Relaxed structures from a DFT study of Ag on Si's site in Si3N4 (P31c)

They can include metastable forms and reference structures, such as a clean host or a free molecule. Learned potentials proposed many of the starting structures, and made any amorphous part.

A periodic cell (AgN48Si35, charge -3), relaxed in DD-RSH-CAM:
84
Lattice="3.8763 -6.7139 5.6197 -7.7525 0 5.6197 -3.8763 -6.7139 -5.6197" pbc="T T T"
N -3.842 -6.747 -4.011
N -2.708 -8.869 -2.634
N -6.351 -6.694 -2.589
N -2.516 -4.642 -2.606
N -5.049 -9.311 -1.301
N -3.908 -6.628 -1.254
N -8.787 -6.399 -1.267
N -1.02 -6.386 -1.252
N -1.14 -2.646 -1.278
Si -3.576 -8.36 -1.186
Si -5.522 -6.085 -1.175
Si -2.545 -5.581 -1.169
N -5.706 -4.368 -1.125
Ag -1.872 -10.385 0.037
Si -6.163 -9.584 -0.001
Si -7.961 -7.251 -0.003
Si -0.217 -7.313 0.008
Si -5.245 -3.238 0.049
Si -2.3 -2.875 0.003
N -2.868 -8.56 0.247
N -6.314 -6.748 0.216
N -2.685 -4.554 0.217
N -8.753 -7.033 1.538
N -1.055 -6.981 1.536
N -1.675 -2.303 1.529
N -5.593 -9.017 1.554
Si -10.294 -7.855 1.624
Si -2.588 -7.788 1.643
N -5.003 -4.032 1.567
Si -1.611 -0.546 1.635
Si 0.323 -11.735 1.674
Si -5.5 -7.276 1.656
N -3.909 -6.633 1.732
Si -3.556 -4.977 1.662
N -1.079 -10.966 1.93
N -3.863 -11.165 2.536
N -7.711 -4.483 2.496
N 0.009 -4.5 2.502
Si -4.102 -12.84 2.828
Si -5.211 -10.144 2.833
Si -7.983 -6.16 2.841
Si -0.213 -6.197 2.806
Si -6.165 -3.821 2.805
Si 1.601 -3.849 2.76
Si -9.064 -3.451 2.784
Si -1.312 -3.437 2.808
Si -2.288 -10.508 2.897
N -6.458 -11.338 3.006
N 1.335 -6.925 3.023
N -6.33 -6.667 3.036
N -2.604 -4.583 3.035
N -6.543 -2.142 3.013
N -2.682 -8.809 3.052
N 2.433 -4.688 3.894
Si 2.268 -6.247 4.334
N -5.534 -4.381 4.314
N -5.012 -9.348 4.362
N -1.028 -6.396 4.356
Si -6.475 -12.297 4.462
Si -3.576 -8.402 4.464
N -3.879 -6.692 4.487
Si -5.514 -6.119 4.472
Si -2.557 -5.574 4.464
Si -7.417 -1.734 4.45
N -7.657 -8.858 5.234
N -0.004 -8.945 5.334
N -3.846 -2.208 5.268
Si -6.255 -9.599 5.605
Si -0.216 -7.256 5.625
Si -5.176 -3.248 5.566
N 1.442 -6.77 5.797
N -2.675 -4.556 5.843
N -6.459 -2.12 5.806
N -6.531 -11.312 5.853
N -2.617 -8.765 5.853
N -6.328 -6.635 5.877
N -5.497 -9.055 7.12
N -5.023 -4.034 7.06
Si -5.531 -7.327 7.237
N -1.025 -6.991 7.162
Si -2.57 -7.794 7.276
N -3.901 -6.692 7.289
Si -3.601 -4.978 7.291
N -3.846 -6.79 10.069

A periodic cell (AgN48Si35, charge -1, net moment 2 μB), relaxed in DD-RSH-CAM:
84
Lattice="3.8763 -6.7139 5.6197 -7.7525 0 5.6197 -3.8763 -6.7139 -5.6197" pbc="T T T"
N -3.858 -6.734 -3.986
N -2.698 -8.885 -2.613
N -6.337 -6.676 -2.594
N -2.558 -4.632 -2.594
N -5.037 -9.337 -1.286
N -8.789 -6.39 -1.262
N -1.03 -6.384 -1.257
N -1.148 -2.639 -1.265
Si -3.584 -8.386 -1.189
N -3.9 -6.671 -1.208
Si -5.523 -6.11 -1.164
Si -2.561 -5.582 -1.156
N -5.64 -4.381 -1.182
Ag -1.453 -10.143 -0.062
Si -6.173 -9.592 0.004
Si -7.974 -7.255 0.004
Si -0.234 -7.217 0.033
Si -5.233 -3.245 0.038
Si -2.307 -2.88 0.01
N -2.772 -8.626 0.25
N -6.329 -6.742 0.219
N -2.696 -4.562 0.222
N -5.585 -9.017 1.549
N -8.774 -7.029 1.544
N -1.056 -6.994 1.547
N -1.681 -2.31 1.536
Si -10.304 -7.858 1.638
N -5.026 -4.058 1.552
Si -1.624 -0.564 1.637
Si 0.334 -11.744 1.679
Si -2.59 -7.787 1.669
Si -5.517 -7.28 1.653
N -3.91 -6.663 1.699
Si -3.571 -4.987 1.661
N -1.084 -10.852 1.835
N -3.871 -11.168 2.531
N -7.732 -4.486 2.511
N -0.018 -4.51 2.465
Si 1.566 -3.873 2.718
Si -4.101 -12.85 2.828
Si -5.228 -10.15 2.817
Si -7.983 -6.163 2.829
Si -0.223 -6.194 2.822
Si -6.177 -3.823 2.804
Si -9.071 -3.45 2.816
Si -1.333 -3.449 2.805
Si -2.317 -10.505 2.897
N -6.491 -11.327 3.016
N 1.335 -6.912 3.013
N -6.337 -6.678 3.038
N -2.622 -4.594 3.034
N -6.553 -2.145 3.016
N -2.688 -8.816 3.052
N 2.312 -4.675 3.954
Si 2.244 -6.264 4.346
N -5.548 -4.386 4.315
Si -6.474 -12.312 4.448
N -5.011 -9.349 4.352
N -1.031 -6.396 4.36
Si -3.566 -8.395 4.471
N -3.883 -6.697 4.48
Si -5.509 -6.116 4.456
Si -2.561 -5.577 4.462
Si -7.42 -1.732 4.455
N -7.593 -8.805 5.235
N -0.003 -8.941 5.343
N -3.855 -2.214 5.285
Si -6.156 -9.617 5.628
Si -0.22 -7.253 5.635
Si -5.191 -3.253 5.569
N -6.584 -11.289 5.837
N 1.437 -6.754 5.814
N -2.677 -4.562 5.84
N -6.47 -2.115 5.819
N -2.618 -8.783 5.851
N -6.329 -6.68 5.855
N -5.499 -9.062 7.135
N -5.035 -4.067 7.06
Si -5.521 -7.328 7.245
N -1.03 -6.994 7.168
Si -2.567 -7.808 7.277
N -3.899 -6.701 7.284
Si -3.593 -4.992 7.269
N -3.861 -6.778 10.073

A periodic cell (AgN48Si35, charge +1), relaxed in DD-RSH-CAM:
84
Lattice="3.8763 -6.7139 5.6197 -7.7525 0 5.6197 -3.8763 -6.7139 -5.6197" pbc="T T T"
N -3.864 -6.762 -3.983
N -2.66 -8.889 -2.608
N -6.354 -6.71 -2.574
N -2.605 -4.605 -2.619
N -5.012 -9.345 -1.276
N -1.025 -6.338 -1.278
N -1.165 -2.619 -1.265
Si -3.546 -8.41 -1.2
N -3.885 -6.705 -1.2
N -8.807 -6.381 -1.247
Si -5.52 -6.146 -1.164
Si -2.578 -5.576 -1.172
N -5.608 -4.407 -1.239
Ag -1.079 -10.048 -0.115
Si -6.169 -9.591 0
Si -7.978 -7.261 0.013
Si -0.222 -7.063 0.041
Si -5.228 -3.274 0.019
Si -2.315 -2.884 0.016
N -2.562 -8.677 0.17
N -6.33 -6.747 0.223
N -2.699 -4.57 0.207
N -5.56 -9.026 1.538
N -8.79 -7.004 1.539
N -5.037 -4.097 1.539
N -1.695 -2.331 1.548
Si -10.296 -7.868 1.635
Si -2.537 -7.818 1.65
Si -5.502 -7.293 1.645
N -1.028 -6.977 1.559
N -3.873 -6.715 1.648
Si -3.566 -5.011 1.645
Si 0.311 -11.792 1.678
N -1.191 -10.993 1.726
Si -1.638 -0.605 1.67
N -3.913 -11.204 2.525
N -7.748 -4.467 2.498
N -0.036 -4.496 2.456
Si 1.522 -3.86 2.745
Si -4.114 -12.889 2.831
Si -5.244 -10.157 2.805
Si -0.235 -6.16 2.85
Si -7.968 -6.146 2.806
Si -6.178 -3.819 2.804
Si -1.36 -3.453 2.815
Si -9.081 -3.43 2.825
Si -2.373 -10.559 2.867
N -6.536 -11.3 3.026
N -2.676 -8.86 3.011
N 1.386 -6.77 3.021
N -6.325 -6.673 3.028
N -2.629 -4.613 3.031
N -6.569 -2.143 3.016
N 2.01 -4.619 4.229
N -4.999 -9.344 4.338
N -5.544 -4.382 4.322
Si -6.478 -12.31 4.423
Si -3.536 -8.397 4.443
N -1.031 -6.406 4.371
Si -5.488 -6.104 4.437
N -3.873 -6.709 4.457
Si 2.217 -6.281 4.453
Si -2.56 -5.584 4.462
Si -7.428 -1.725 4.457
N -0.011 -8.959 5.33
N -7.559 -8.685 5.276
N -3.864 -2.225 5.323
Si -6.091 -9.56 5.627
Si -0.241 -7.282 5.648
Si -5.203 -3.271 5.604
N -6.722 -11.2 5.781
N -2.616 -8.808 5.832
N -2.686 -4.559 5.834
N -6.479 -2.12 5.824
N 1.418 -6.808 5.857
N -6.307 -6.629 5.863
N -5.047 -4.099 7.128
N -5.527 -9.019 7.15
N -1.041 -7.021 7.173
Si -2.568 -7.832 7.266
Si -5.498 -7.274 7.253
N -3.878 -6.705 7.274
Si -3.577 -5.005 7.251
N -3.881 -6.745 10.084

A periodic cell (AgN48Si35, net moment 3 μB), relaxed in DD-RSH-CAM:
84
Lattice="3.8763 -6.7139 5.6197 -7.7525 0 5.6197 -3.8763 -6.7139 -5.6197" pbc="T T T"
N -3.858 -6.743 -3.983
N -2.696 -8.883 -2.619
N -6.34 -6.681 -2.584
N -2.566 -4.619 -2.587
N -5.043 -9.342 -1.294
N -8.794 -6.393 -1.258
N -1.027 -6.374 -1.263
N -1.158 -2.624 -1.262
Si -3.585 -8.403 -1.199
N -3.892 -6.688 -1.203
Si -5.519 -6.122 -1.157
Si -2.564 -5.586 -1.152
N -5.629 -4.389 -1.197
Ag -1.276 -10.119 -0.044
Si -6.174 -9.591 0
Si -7.975 -7.262 0.008
Si -0.221 -7.176 0.027
Si -5.231 -3.253 0.033
Si -2.313 -2.878 0.014
N -2.736 -8.682 0.219
N -6.33 -6.748 0.222
N -2.694 -4.562 0.219
N -5.578 -9.025 1.545
N -8.777 -7.015 1.543
N -1.04 -7.012 1.545
N -5.031 -4.07 1.548
N -1.693 -2.31 1.541
Si -10.297 -7.856 1.634
Si -2.576 -7.812 1.649
Si -5.509 -7.29 1.65
Si 0.351 -11.77 1.693
N -3.894 -6.687 1.674
Si -3.575 -5 1.652
Si -1.628 -0.576 1.654
N -1.1 -10.902 1.834
N -0.045 -4.501 2.425
N -3.889 -11.184 2.521
N -7.736 -4.477 2.505
Si 1.516 -3.851 2.7
Si -4.104 -12.866 2.828
Si -5.232 -10.152 2.816
Si -7.974 -6.155 2.824
Si -0.236 -6.174 2.82
Si -6.176 -3.82 2.806
Si -1.36 -3.451 2.801
Si -9.068 -3.439 2.824
Si -2.35 -10.524 2.901
N -6.514 -11.311 3.024
N -2.676 -8.83 3.037
N 1.37 -6.814 3.007
N -6.331 -6.679 3.032
N -2.635 -4.603 3.031
N -6.558 -2.141 3.02
N 2.128 -4.631 4.066
N -5.548 -4.387 4.32
Si -6.465 -12.31 4.442
N -4.993 -9.355 4.353
N -1.029 -6.399 4.358
Si 2.23 -6.269 4.404
Si -5.498 -6.114 4.445
Si -3.55 -8.396 4.459
N -3.876 -6.702 4.469
Si -2.56 -5.578 4.46
Si -7.426 -1.724 4.456
N -7.537 -8.761 5.193
N -0.007 -8.945 5.328
N -3.863 -2.222 5.301
Si -6.114 -9.605 5.632
Si -0.23 -7.263 5.638
Si -5.198 -3.262 5.583
N -6.623 -11.268 5.826
N -2.616 -8.789 5.845
N 1.425 -6.762 5.838
N -2.679 -4.561 5.838
N -6.476 -2.116 5.822
N -6.319 -6.665 5.854
N -5.509 -9.042 7.148
N -5.046 -4.086 7.091
Si -5.503 -7.304 7.242
N -1.032 -7.003 7.169
Si -2.564 -7.817 7.274
N -3.885 -6.7 7.279
Si -3.583 -4.997 7.259
N -3.872 -6.753 10.077

A periodic cell (AgN48Si35, charge +1, net moment 2 μB), relaxed in HSE06:
84
Lattice="3.8763 -6.7139 5.6197 -7.7525 0 5.6197 -3.8763 -6.7139 -5.6197" pbc="T T T"
N -3.872 -6.741 -3.977
N -2.665 -8.884 -2.624
N -6.348 -6.703 -2.57
N -2.566 -4.62 -2.604
N -5.019 -9.35 -1.286
N -1.025 -6.362 -1.273
N -1.155 -2.623 -1.262
Si -3.552 -8.422 -1.209
N -3.88 -6.712 -1.191
N -8.804 -6.362 -1.245
Si -5.516 -6.143 -1.153
Si -2.565 -5.585 -1.162
N -5.612 -4.406 -1.215
Ag -1.119 -10.08 -0.134
Si -6.17 -9.592 -0.007
Si -7.98 -7.254 0.01
Si -5.222 -3.265 0.027
Si -2.311 -2.884 0.011
Si -0.238 -7.097 0.051
N -2.598 -8.744 0.178
N -6.335 -6.738 0.231
N -2.686 -4.572 0.213
N -5.563 -9.027 1.533
N -8.788 -7.001 1.538
N -5.028 -4.094 1.54
N -1.696 -2.319 1.542
Si -10.301 -7.849 1.63
Si -2.554 -7.836 1.649
Si -5.508 -7.295 1.648
N -1.058 -6.983 1.555
N -3.879 -6.722 1.643
Si -3.564 -5.019 1.642
Si 0.319 -11.769 1.708
Si -1.641 -0.591 1.663
N -1.112 -10.88 1.83
N -0.054 -4.505 2.412
N -3.902 -11.192 2.509
N -7.73 -4.476 2.49
Si 1.505 -3.852 2.69
Si -4.108 -12.874 2.829
Si -5.241 -10.153 2.804
Si -7.969 -6.153 2.813
Si -0.249 -6.17 2.84
Si -6.166 -3.822 2.803
Si -1.369 -3.453 2.802
Si -9.058 -3.44 2.832
Si -2.369 -10.532 2.895
N -6.542 -11.29 3.026
N -2.682 -8.841 3.033
N 1.357 -6.819 3.021
N -6.33 -6.694 3.037
N -2.644 -4.605 3.033
N -6.548 -2.14 3.026
N 2.009 -4.62 4.138
N -4.999 -9.356 4.348
N -5.546 -4.389 4.324
Si -6.483 -12.307 4.419
N -1.035 -6.401 4.367
Si 2.219 -6.282 4.422
Si -5.493 -6.112 4.438
Si -3.544 -8.397 4.461
N -3.877 -6.708 4.467
Si -2.564 -5.58 4.461
Si -7.425 -1.724 4.458
N -0.005 -8.95 5.318
N -7.537 -8.703 5.318
N -3.862 -2.217 5.293
Si -6.089 -9.562 5.642
Si -0.237 -7.269 5.643
Si -5.198 -3.262 5.587
N -6.767 -11.199 5.775
N -2.618 -8.807 5.845
N -2.674 -4.561 5.837
N -6.483 -2.118 5.826
N 1.42 -6.766 5.852
N -6.315 -6.659 5.862
N -5.047 -4.1 7.1
N -5.487 -9.037 7.158
N -1.035 -7.011 7.174
Si -3.577 -5.001 7.247
Si -2.563 -7.827 7.274
Si -5.495 -7.295 7.261
N -3.881 -6.702 7.282
N -3.88 -6.745 10.075

A periodic cell (AgN48Si35, net moment 3 μB), relaxed in HSE06:
84
Lattice="3.8763 -6.7139 5.6197 -7.7525 0 5.6197 -3.8763 -6.7139 -5.6197" pbc="T T T"
N -3.863 -6.74 -3.981
N -2.689 -8.88 -2.615
N -6.34 -6.689 -2.58
N -2.572 -4.615 -2.584
N -5.04 -9.343 -1.294
N -8.792 -6.389 -1.261
N -1.027 -6.375 -1.266
N -1.157 -2.623 -1.267
Si -3.58 -8.406 -1.195
N -3.891 -6.689 -1.198
Si -5.52 -6.125 -1.153
Si -2.561 -5.585 -1.151
N -5.634 -4.394 -1.194
Ag -1.261 -10.124 -0.05
Si -6.172 -9.592 -0.002
Si -7.976 -7.258 0.006
Si -0.217 -7.182 0.02
Si -5.231 -3.255 0.032
Si -2.312 -2.881 0.008
N -2.733 -8.697 0.226
N -6.332 -6.741 0.229
N -2.686 -4.567 0.224
N -5.577 -9.023 1.543
N -8.781 -7.016 1.541
N -1.039 -7.021 1.538
N -5.028 -4.071 1.549
N -1.696 -2.31 1.537
Si -10.301 -7.855 1.636
Si 0.346 -11.765 1.694
Si -2.575 -7.818 1.654
Si -5.511 -7.289 1.654
N -3.893 -6.69 1.678
Si -3.572 -5 1.655
Si -1.632 -0.577 1.653
N -1.105 -10.892 1.817
N -0.046 -4.503 2.415
N -3.884 -11.184 2.505
N -7.737 -4.476 2.493
Si 1.518 -3.85 2.699
Si -4.103 -12.867 2.824
Si -5.231 -10.153 2.81
Si -7.975 -6.156 2.819
Si -0.238 -6.179 2.815
Si -6.175 -3.818 2.805
Si -9.072 -3.437 2.818
Si -1.36 -3.45 2.798
Si -2.344 -10.524 2.898
N -6.518 -11.306 3.03
N -2.667 -8.83 3.045
N 1.363 -6.829 3.015
N -6.333 -6.686 3.04
N -2.64 -4.597 3.037
N -6.551 -2.137 3.026
N 2.132 -4.618 4.071
N -4.987 -9.361 4.349
N -5.548 -4.387 4.319
Si -6.464 -12.308 4.444
N -1.03 -6.395 4.355
Si 2.227 -6.26 4.403
Si -3.548 -8.398 4.464
N -3.877 -6.703 4.474
Si -5.5 -6.113 4.451
Si -2.561 -5.578 4.463
Si -7.428 -1.721 4.459
N -7.555 -8.776 5.187
N -0.007 -8.945 5.317
N -3.862 -2.22 5.29
Si -6.118 -9.602 5.623
Si -0.231 -7.26 5.633
Si -5.2 -3.261 5.581
N -6.609 -11.271 5.833
N 1.423 -6.752 5.839
N -2.67 -4.563 5.844
N -6.484 -2.12 5.827
N -2.62 -8.795 5.853
N -6.32 -6.652 5.865
N -5.518 -9.038 7.144
N -5.042 -4.084 7.09
Si -5.506 -7.3 7.248
N -1.032 -7.004 7.166
Si -2.563 -7.816 7.278
N -3.885 -6.7 7.285
Si -3.58 -4.995 7.263
N -3.873 -6.749 10.08

A periodic cell (AgN48Si35, charge -1, net moment 2 μB), relaxed in HSE06:
84
Lattice="3.8763 -6.7139 5.6197 -7.7525 0 5.6197 -3.8763 -6.7139 -5.6197" pbc="T T T"
N -3.858 -6.73 -3.981
N -2.69 -8.885 -2.609
N -6.341 -6.681 -2.587
N -2.563 -4.626 -2.586
N -5.029 -9.338 -1.294
N -8.789 -6.388 -1.267
N -1.033 -6.384 -1.257
N -1.148 -2.642 -1.271
Si -3.576 -8.388 -1.184
N -3.9 -6.674 -1.202
Si -5.525 -6.114 -1.158
Si -2.562 -5.583 -1.152
N -5.647 -4.385 -1.184
Ag -1.448 -10.15 -0.062
Si -6.166 -9.591 -0.007
Si -7.976 -7.253 0
Si -0.234 -7.23 0.025
Si -5.234 -3.247 0.033
Si -2.305 -2.877 0.007
N -6.332 -6.738 0.229
N -2.685 -4.561 0.225
N -2.772 -8.641 0.258
N -5.586 -9.019 1.542
N -8.774 -7.032 1.542
N -1.056 -6.993 1.539
N -5.024 -4.059 1.55
N -1.682 -2.303 1.534
Si -10.305 -7.858 1.641
Si -1.624 -0.558 1.64
Si 0.333 -11.739 1.682
Si -2.586 -7.788 1.673
Si -5.514 -7.283 1.659
N -3.908 -6.662 1.704
Si -3.568 -4.985 1.661
N -1.084 -10.843 1.83
N -3.873 -11.168 2.515
N -7.735 -4.488 2.496
N -0.013 -4.51 2.455
Si 1.572 -3.867 2.711
Si -4.104 -12.852 2.82
Si -5.227 -10.144 2.818
Si -7.983 -6.168 2.829
Si -0.225 -6.196 2.82
Si -6.177 -3.825 2.8
Si -9.074 -3.447 2.806
Si -1.334 -3.448 2.798
Si -2.319 -10.501 2.893
N -6.493 -11.319 3.02
N 1.334 -6.913 3.024
N -6.339 -6.688 3.045
N -2.627 -4.587 3.04
N -6.547 -2.145 3.024
N -2.678 -8.811 3.059
N 2.311 -4.667 3.959
N -5.549 -4.393 4.312
Si -6.473 -12.309 4.449
N -5.007 -9.351 4.358
N -1.034 -6.393 4.359
Si 2.246 -6.262 4.354
Si -3.566 -8.396 4.475
N -3.881 -6.696 4.485
Si -5.512 -6.122 4.462
Si -2.561 -5.572 4.467
Si -7.422 -1.733 4.46
N -7.611 -8.82 5.216
N -0.004 -8.94 5.328
N -3.852 -2.213 5.272
Si -6.167 -9.617 5.622
Si -0.22 -7.25 5.63
Si -5.192 -3.253 5.56
N -6.575 -11.295 5.843
N 1.433 -6.741 5.821
N -2.669 -4.56 5.849
N -6.476 -2.121 5.826
N -2.622 -8.788 5.858
N -6.335 -6.673 5.865
N -5.499 -9.059 7.127
N -5.028 -4.066 7.054
N -1.033 -6.998 7.162
Si -2.569 -7.81 7.283
Si -5.524 -7.327 7.251
N -3.901 -6.703 7.289
Si -3.59 -4.995 7.274
N -3.859 -6.777 10.078

A periodic cell (AgN48Si35, charge +1, net moment 2 μB), relaxed in DD-RSH-CAM:
84
Lattice="3.8763 -6.7139 5.6197 -7.7525 0 5.6197 -3.8763 -6.7139 -5.6197" pbc="T T T"
N -3.872 -6.742 -4.001
N -2.691 -8.887 -2.641
N -6.349 -6.695 -2.58
N -2.566 -4.624 -2.617
N -5.02 -9.336 -1.274
N -1.021 -6.348 -1.262
N -1.157 -2.623 -1.258
Si -3.549 -8.403 -1.202
N -3.887 -6.696 -1.211
N -8.806 -6.369 -1.243
Si -5.518 -6.134 -1.159
Si -2.566 -5.583 -1.164
N -5.632 -4.398 -1.204
Ag -1.08 -10.035 -0.258
Si -6.169 -9.584 0.004
Si -7.975 -7.249 0.017
Si -5.233 -3.268 0.036
Si -2.313 -2.892 0.017
Si -0.224 -7.083 0.063
N -2.571 -8.697 0.15
N -6.329 -6.747 0.224
N -2.694 -4.571 0.211
N -5.567 -9.023 1.543
N -8.789 -6.996 1.543
N -5.026 -4.09 1.548
N -1.681 -2.328 1.546
Si -10.301 -7.846 1.621
Si -2.554 -7.834 1.624
Si -5.505 -7.289 1.65
N -1.066 -6.959 1.556
N -3.882 -6.716 1.643
Si -3.566 -5.019 1.644
Si 0.325 -11.775 1.69
Si -1.638 -0.595 1.662
N -1.078 -10.86 1.886
N -3.906 -11.195 2.517
N -7.728 -4.477 2.51
N -0.038 -4.524 2.512
Si 1.503 -3.841 2.661
Si -4.111 -12.876 2.831
Si -5.242 -10.149 2.81
Si -7.965 -6.152 2.825
Si -6.166 -3.824 2.807
Si -9.056 -3.442 2.83
Si -1.372 -3.448 2.83
Si -2.379 -10.531 2.909
Si -0.251 -6.214 2.853
N -6.542 -11.3 3.018
N -2.698 -8.839 3.019
N 1.336 -6.887 3.009
N -6.323 -6.681 3.036
N -2.633 -4.61 3.031
N -6.558 -2.145 3.02
N 1.977 -4.662 4.132
N -5.542 -4.38 4.326
Si -6.481 -12.306 4.418
N -4.995 -9.36 4.352
N -1.044 -6.42 4.378
Si 2.194 -6.372 4.391
Si -5.494 -6.104 4.447
Si -3.547 -8.392 4.451
N -3.881 -6.704 4.465
Si -2.566 -5.585 4.458
Si -7.424 -1.73 4.45
N -0.007 -8.961 5.342
N -3.859 -2.212 5.313
N -7.506 -8.667 5.359
Si -5.191 -3.256 5.584
Si -6.085 -9.559 5.65
Si -0.253 -7.288 5.655
N -6.771 -11.194 5.761
N -2.612 -8.793 5.836
N 1.41 -6.789 5.843
N -2.68 -4.556 5.828
N -6.474 -2.111 5.818
N -6.308 -6.621 5.875
N -5.039 -4.091 7.106
N -5.458 -9.047 7.153
Si -5.503 -7.309 7.247
N -1.044 -7.014 7.182
Si -3.571 -5.01 7.234
Si -2.572 -7.829 7.272
N -3.887 -6.704 7.278
N -3.889 -6.744 10.057
